Computed properties of ScBiAl2O6 (P-3m1)

ScBiAl2O6 was modelled from LaYAl2O6 (P-3m1; itself made from YAlO3 by substitution) by replacing La by Sc, then replacing Y by Bi.

We optimised the atoms and lattice with plane-wave PBEsol in VASP, keeping the symmetry. We then ran G0W0@PBEsol (VASP) on the result.

Computing times, on virtual CPUs of a shared server
Method | k-points | One run
PBEsol (VASP) | 11×11×3 | 2.7 min on 1 CPU
rSCAN (VASP) | 11×11×3 | 5.7 min on 2 CPUs
HSEsol (VASP) | 6×6×2 | 7.6 min on 12 CPUs
G0W0@PBEsol (VASP) | 5×5×1 | 8.2 min on 16 CPUs
One run is the wall time to compute the 10-atom cell from scratch, at fixed geometry with those k-points, plus any analysis of its bands, orbitals and charges, which differs between methods.

A machine-learned potential finds that this structure, once disturbed, distorts and gains at least 8 meV per atom. The G0W0@PBEsol k-mesh misses a band edge, which was reached by a step of 0.36 eV along the PBEsol bands. Spin-orbit coupling is left out of the properties listed below, though the crystal holds Bi.

The crystal is trigonal (P-3m1). Its primitive cell in JSON:
{"lattice_angstrom": [[0.0, -2.8878, 1.6672], [0.0, 2.8878, 1.6672], [-11.9276, 0.0, 0.0]], "species": ["O", "O", "O", "O", "O", "O", "Al", "Al", "Bi", "Sc"], "fractional": [[0.6667, 0.3333, 0.8891], [0.3333, 0.6667, 0.4206], [0.3333, 0.6667, 0.1109], [0.6667, 0.3333, 0.5794], [0.0, 0.0, 0.7319], [0.0, 0.0, 0.2681], [0.3333, 0.6667, 0.2674], [0.6667, 0.3333, 0.7326], [0.0, 0.0, 0.0], [0.0, 0.0, 0.5]]}

Property | PBEsol | G0W0@PBEsol
Band gap (eV) | 1.86 | 2.94
Formation energy (eV/atom) | −2.674 | n/a
Volume per atom (Å³) | 11.49 | n/a

In PBEsol the gap is indirect; the valence edge is mainly O p; the conduction edge is mainly Bi p and O s.

At 0 K, PBEsol in the program Quantum ESPRESSO finds no imaginary vibration at the zone centre, though the machine-learned potential PET-OMat-S finds it unstable, with imaginary vibration in a supercell of 40 atoms (down to 99i cm⁻¹).